Relaxed structures: Mo2RuNi

In Mo2RuNi, every Ru atom was replaced by Rh or Ir. Each began in the structure of Mo2RuNi, and the atoms and the lattice relaxed within its symmetry.

Mo2RuNi (P4/mmm), relaxed in LDA (ABINIT):
{"group": "P4/mmm", "cell": {"a": 3.748, "c": 3.774}, "sites": [["Mo", "2e", 0, 0.5, 0.5], ["Ni", "1a", 0, 0, 0], ["Ru", "1c", 0.5, 0.5, 0]]}

Mo2RuNi (P4/mmm), relaxed in rMS-RPBEl (VASP):
{"group": "P4/mmm", "cell": {"a": 3.791, "c": 3.815}, "sites": [["Mo", "2e", 0, 0.5, 0.5], ["Ni", "1a", 0, 0, 0], ["Ru", "1c", 0.5, 0.5, 0]]}

Mo2RhNi (P4/mmm), relaxed in PBEsol (VASP):
{"group": "P4/mmm", "cell": {"a": 3.747, "c": 3.855}, "sites": [["Mo", "2e", 0, 0.5, 0.5], ["Ni", "1a", 0, 0, 0], ["Rh", "1c", 0.5, 0.5, 0]]}

Mo2RhNi (P4/mmm), relaxed in LDA (ABINIT):
{"group": "P4/mmm", "cell": {"a": 3.72, "c": 3.834}, "sites": [["Mo", "2e", 0, 0.5, 0.5], ["Ni", "1a", 0, 0, 0], ["Rh", "1c", 0.5, 0.5, 0]]}

Mo2IrNi (P4/mmm), relaxed in PBEsol (VASP):
{"group": "P4/mmm", "cell": {"a": 3.754, "c": 3.883}, "sites": [["Ir", "1c", 0.5, 0.5, 0], ["Mo", "2e", 0, 0.5, 0.5], ["Ni", "1a", 0, 0, 0]]}

Mo2IrNi (P4/mmm), relaxed in LDA (ABINIT):
{"group": "P4/mmm", "cell": {"a": 3.729, "c": 3.858}, "sites": [["Ir", "1c", 0.5, 0.5, 0], ["Mo", "2e", 0, 0.5, 0.5], ["Ni", "1a", 0, 0, 0]]}

Mo2IrNi (P4/mmm), relaxed in rMS-RPBEl (VASP):
{"group": "P4/mmm", "cell": {"a": 3.763, "c": 3.901}, "sites": [["Ir", "1c", 0.5, 0.5, 0], ["Mo", "2e", 0, 0.5, 0.5], ["Ni", "1a", 0, 0, 0]]}

Mo2IrNi (P4/mmm), relaxed in BLYP (SIESTA):
{"group": "P4/mmm", "cell": {"a": 3.854, "c": 3.965}, "sites": [["Ir", "1c", 0.5, 0.5, 0], ["Mo", "2e", 0, 0.5, 0.5], ["Ni", "1a", 0, 0, 0]]}
